Sn2GeSi9 (P3m1)

The starting structure is that of Si (P6_3/mmc), with 1/12 of the Si replaced by Ge and 1/6 of the Si replaced by Sn in one ordered arrangement.

Method
The geometry is from r2SCAN (our DFT code, 500 eV cutoff) under symmetry constraints. Values from PBEsol (our DFT code) and the machine-learned potential SevenNet-l3i5 follow a separate relaxation.

Computing times, on virtual CPUs of a shared AMD EPYC server
Method | k-points | One run
r2SCAN (our DFT code) | 9×9×2 | 61 s on 1 CPU
PBEsol (our DFT code) | 9×9×2 | 33 s on 1 CPU
r2SCAN-L (VASP) | 9×9×2 | not given
LAK (VASP) | 9×9×2 | not given
HSE06 (our DFT code) | 9×9×2 | 66 s on 6 CPUs
SevenNet-l3i5 | n/a | under 1 s on 1 CPU
One run is the wall time to compute the 12-atom cell from scratch, at fixed geometry with those k-points, plus any analysis of its bands, orbitals and charges, which differs between methods.

The hardness isn't simulated, but is estimated as 0.151 times the shear modulus, by Teter's empirical rule. In tests on known covalent crystals, that was typically within 20% of the measured hardness, and at times 50% off. It leaves out the hardening of real samples by alloying, dopants and other defects.

Structure
The crystal is trigonal (P3m1). Its primitive cell in POSCAR format:
Sn2GeSi9
1.0
0 3.4354 1.9835
0 -3.4354 1.9835
19.8111 0 0
Si Ge Sn
9 1 2
Direct
0.3333 0.6667 0.0223
0.3333 0.6667 0.1413
0.6667 0.3333 0.3246
0.3333 0.6667 0.3619
0.6667 0.3333 0.5199
0.3333 0.6667 0.482
0.6667 0.3333 0.64
0.3333 0.6667 0.6776
0.6667 0.3333 0.9849
0.3333 0.6667 0.7984
0.6667 0.3333 0.1932
0.6667 0.3333 0.8538

Properties
Property | Method and value
Formation energy (eV/atom) | r2SCAN gives 0.119, PBEsol gives 0.106, SevenNet-l3i5 gives 0.118
Volume per atom (Å³) | r2SCAN gives 22.50, PBEsol gives 22.28, SevenNet-l3i5 gives 23.02
Bulk modulus (GPa) | PBEsol gives 78, SevenNet-l3i5 gives 69
Vickers hardness estimate (GPa) | PBEsol gives 6.5, SevenNet-l3i5 gives 4.8

It has no band gap in r2SCAN, and the states at the Fermi level are mainly Si p and Si s.

Stability
At 0 K, r2SCAN finds no imaginary vibration at the zone centre. In r2SCAN it is unstable against its elements.